Relaxed structures: CrBr3

Biaxial strain was applied to CrBr3 in the (0001) plane. Positive strain is tensile. The atoms and the rest of the lattice relaxed, so that the only stress is the imposed one.

CrBr3 (R-3), -0.5% biaxial strain in the (0001) plane, spin-polarized, relaxed in rev-vdW-DF2 (VASP):
{"group": "R-3", "cell": {"a": 6.29, "c": 18.263}, "sites": [["Br", "18f", 0.0009, 0.3503, 0.4214], ["Cr", "6c", 0, 0, 0.1664]]}

CrBr3 (R-3), -1% biaxial strain in the (0001) plane, spin-polarized, relaxed in rev-vdW-DF2 (VASP):
{"group": "R-3", "cell": {"a": 6.258, "c": 18.308}, "sites": [["Br", "18f", 0.0009, 0.3491, 0.4213], ["Cr", "6c", 0, 0, 0.1664]]}

CrBr3 (R-3), -1.5% biaxial strain in the (0001) plane, spin-polarized, relaxed in rev-vdW-DF2 (VASP):
{"group": "R-3", "cell": {"a": 6.227, "c": 18.353}, "sites": [["Br", "18f", 0.0009, 0.348, 0.4212], ["Cr", "6c", 0, 0, 0.1664]]}

CrBr3 (R-3), -1.5% biaxial strain in the (0001) plane, other dimensions held, spin-polarized, relaxed in rev-vdW-DF2 (VASP):
{"group": "R-3", "cell": {"a": 6.227, "c": 18.219}, "sites": [["Br", "18f", 0.001, 0.3478, 0.4208], ["Cr", "6c", 0, 0, 0.1664]]}
